Relaxed structures: TaSnS2Se2

One point defect at a time was put into TaSnS2Se2: Se-on-S antisite (next to 2 Sn and 1 Ta); S-on-Se antisite (next to 2 Sn and 1 Ta). The perfect cell has 24 atoms. Its lattice was held, and the atoms relaxed.

A neutral S-on-Se antisite (next to 2 Sn and 1 Ta) in TaSnS2Se2 (Pm), 24-atom cell, relaxed in PBE+D3(BJ):
24
Lattice="-5.7339 0 -6.554 5.8838 0 -6.7057 5.8089 -7.1539 -0.0759" pbc="T T T"
S 4.506 -5.358 -12.306
S 1.557 -3.575 -11.272
S 1.563 0 -11.291
Sn 6.023 -5.375 -10.037
Sn 0.214 -1.779 -9.961
Se 4.333 -3.581 -8.781
Se -1.464 0 -8.708
Se 7.439 -5.371 -7.697
Se 1.625 -5.368 -7.603
Se 1.63 -1.783 -7.621
Ta 5.803 -3.585 -6.682
Ta 5.722 0 -6.693
Ta -0.006 -3.568 -6.606
Ta -0.027 0 -6.577
S 4.446 -5.366 -5.66
S 4.431 -1.796 -5.676
S -1.362 -1.788 -5.584
S 1.482 -3.578 -4.642
S 1.483 0 -4.635
Sn 5.935 -5.363 -3.377
Sn 0.126 -1.791 -3.301
Se 4.258 -3.573 -2.151
S -1.383 0 -2.041
Se 1.551 -1.786 -0.974
